Pb3Se2I2 (C2/m)

This crystal was modelled from Pb3S2I2 (C2/m) by replacing S by Se.

r2SCAN: meta-GGA DFT (VASP), gave the structure
HSE06: hybrid DFT (VASP), at the r2SCAN geometry
PBEsol: plane-wave DFT (VASP), relaxed for itself

Computing times, on virtual CPUs of a shared Intel Xeon server
Method | k-points | One run
r2SCAN (VASP) | 7×7×4 | not given
r2SCAN (GPAW) | 7×7×4 | 6.8 min on 8 CPUs
PBEsol (VASP) | 7×7×4 | not given
GLLB-SC (GPAW) | 7×7×4 | 5.8 min on 2 CPUs
HSE06 (VASP) | 4×4×2 | not given
One run is the wall time to compute the 7-atom cell from scratch, at fixed geometry with those k-points, plus any analysis of its bands, orbitals and charges, which differs between methods.

Spin-orbit coupling is left out of the properties listed below, though the crystal holds I and Pb. The formation energy's elemental references include the I2 molecule.

data_Pb3Se2I2
_symmetry_space_group_name_H-M 'C2/m'
_symmetry_Int_Tables_number 12
_cell_length_a 14.52
_cell_length_b 4.412
_cell_length_c 8.273
_cell_angle_alpha 90
_cell_angle_beta 99.09
_cell_angle_gamma 90
loop_
_atom_site_label
_atom_site_fract_x
_atom_site_fract_y
_atom_site_fract_z
Se1 0.3681 0 0.0875
I1 0.1185 0 0.3672
Pb1 0 0 0
Pb2 0.7574 0 0.2203

Property | Method and value
Band gap (eV) | r2SCAN gives 1.60, HSE06 gives 1.82, PBEsol gives 1.10
Formation energy (eV/atom) | r2SCAN gives −0.771, PBEsol gives −0.638
Volume per atom (Å³) | r2SCAN gives 37.39, PBEsol gives 35.38
Harmonic-mean electron mass (m_e) | r2SCAN gives 0.366, PBEsol gives 0.261
Harmonic-mean hole mass (m_e) | r2SCAN gives 0.46, PBEsol gives 0.37

In r2SCAN the gap is direct; the valence edge is mainly Se p and Pb s; the conduction edge is mainly Pb p. GLLB-SC in the program GPAW disagrees on the band gap, giving 2.33 eV.

At 0 K, the machine-learned potential PET-MAD-S 1.6 finds no imaginary vibration in a supercell of 56 atoms.